MoRh4Cu (I422)

MoRh4Cu was modelled from MoCo4Cu (I422; itself made from Al2Cu by substitution) by replacing Co by Rh.

How was it computed?
VASP relaxed the cell in r2SCAN, with PBE PAW potentials (Cu, Mo_sv, Rh_pv), a 500 eV cutoff, Gaussian smearing of 0.1 eV. That geometry also served for the hybrid HSE06 (our DFT code). A copy was also relaxed with the machine-learned potential PET-OMat-S.

Computing times, on virtual CPUs of a shared AMD EPYC server
Method | k-points | One run
r2SCAN (VASP) | 10×10×10 | not given
r2SCAN (our DFT code) | 10×10×10 | 90 s on 1 CPU
HSE06 (our DFT code) | 8×8×8 | 63 s on 6 CPUs
PET-OMat-S | n/a | under 1 s on 1 CPU
One run is the wall time to compute the 6-atom cell from scratch, at fixed geometry with those k-points, plus any analysis of its bands, orbitals and charges, which differs between methods.

A machine-learned potential finds that this structure, once disturbed, distorts and gains at least 225 meV per atom. Optical values are for the mean permittivity over polarisations, from direct transitions, broadened by 0.1 eV or more, and lack excitons, local fields and phonons. They have a k-mesh of their own (16×16×16), which can leave them a few per cent off. Free electrons have Gaussian fillings of 0.2 eV here, and an assumed damping of 0.1 eV. In tests on known metals, the reflectance of orange or red light was typically 5 points off, but up to 30 in coloured ones such as copper and gold. In tests on known crystals, the index and extinction at 193 nm were typically 0.1 off, and at times 0.6. HSE06 tends to make a metal's bands too wide and its moments too large, so a GGA is often nearer to measurement. The density of states is a broadened average over interpolated bands, and can be 20% or more from the value at the Fermi level itself.

What does the calculation predict?
Property | Method and value
Formation energy (eV/atom) | r2SCAN gives 0.172, PET-OMat-S gives 0.176
Volume per atom (Å³) | r2SCAN gives 14.38, PET-OMat-S gives 14.65
Reflectance at 589 nm (%) | r2SCAN gives 62.0
Refractive index at 589 nm | r2SCAN gives 4.09
Extinction coefficient at 193 nm | r2SCAN gives 2.39
Density of states at E_F (states/eV per atom) | r2SCAN gives 1.10, HSE06 gives 0.68

It has no band gap in r2SCAN, and the states at the Fermi level are mainly Rh d. It has none in HSE06 either. In GPAW, PBEsol gives a refractive index at 589 nm of 3.74 (while in VASP it gives 4.11).

What is known of its stability?
At 0 K, PET-OMat-S finds it unstable against strain. In r2SCAN it is unstable against its elements.

Where are the atoms?
data_MoRh4Cu
_symmetry_space_group_name_H-M 'I422'
_symmetry_Int_Tables_number 97
_cell_length_a 5.873
_cell_length_b 5.873
_cell_length_c 5.004
_cell_angle_alpha 90
_cell_angle_beta 90
_cell_angle_gamma 90
loop_
_atom_site_label
_atom_site_fract_x
_atom_site_fract_y
_atom_site_fract_z
Rh1 0.1502 0.3498 0.25
Cu1 0 0 0
Mo1 0 0 0.5